Crystal record: W2Mo3S3Se7 (Cm)

The starting structure is that of MoSe2 (R3m), with 3/10 of the Se replaced by S and 2/5 of the Mo replaced by W in one ordered arrangement.

Our DFT code relaxed the cell in r2SCAN+D3(BJ), with our DFT code's soft PAW datasets, plane waves to 500 eV, Gaussian smearing of 0.02 eV. That geometry also served for the hybrid r2SCANh (our DFT code).

Computing times, on virtual CPUs of a shared Intel Xeon (Granite Rapids) server
Method | k-points | One run
r2SCAN+D3(BJ) (our DFT code) | 7×7×7 | 2.3 min on 16 CPUs
r2SCAN+D3(BJ) (VASP) | 7×7×7 | not given
r2SCAN (our DFT code) | 7×7×7 | 4.2 min on 4 CPUs
r2SCANh (our DFT code) | 4×4×4 | 6.7 min on 12 CPUs
One run is the wall time to compute the 15-atom cell from scratch, at fixed geometry with those k-points, plus any analysis of its bands, orbitals and charges, which differs between methods.

The r2SCANh k-mesh misses a band edge, which was reached by a step of 0.29 eV along the r2SCAN+D3(BJ) bands. Spin-orbit coupling is left out of the properties listed below, though the crystal holds W. The formation energy's elemental references include the S8 molecule.

data_W2Mo3S3Se7
_symmetry_space_group_name_H-M 'Cm'
_symmetry_Int_Tables_number 8
_cell_length_a 12.993
_cell_length_b 3.262
_cell_length_c 14.717
_cell_angle_alpha 90
_cell_angle_beta 108.18
_cell_angle_gamma 90
loop_
_atom_site_label
_atom_site_fract_x
_atom_site_fract_y
_atom_site_fract_z
S1 0.8453 0 0.4535
S2 0.2254 0 0.6806
S3 0.0425 0 0.8516
Se1 0.4119 0 0.0819
Se2 0.6531 0 0.0478
Se3 0.0136 0 0.284
Se4 0.2557 0 0.252
Se5 0.6129 0 0.4861
Se6 0.4601 0 0.6508
Se7 0.8072 0 0.8792
Mo1 0.0669 0 0.133
Mo2 0.6684 0 0.3358
Mo3 0.8679 0 0.7319
W1 0.2696 0 0.535
W2 0.4638 0 0.9305

Property | Method and value
Band gap (eV) | r2SCAN+D3(BJ) gives 1.02, r2SCANh gives 1.47
Formation energy (eV/atom) | r2SCAN+D3(BJ) gives −0.803
Volume per atom (Å³) | r2SCAN+D3(BJ) gives 19.76
Harmonic-mean hole mass (m_e) | r2SCAN+D3(BJ) gives 0.82

In r2SCAN+D3(BJ) the gap is indirect; the valence edge is mainly Mo d and W d. The machine-learned potential PET-OMAD-S+D3(BJ) disagrees on the volume per atom, giving 17.99 Å³.

At 0 K, the machine-learned potential PET-OMAD-S+D3(BJ) finds no imaginary vibration in a supercell of 30 atoms.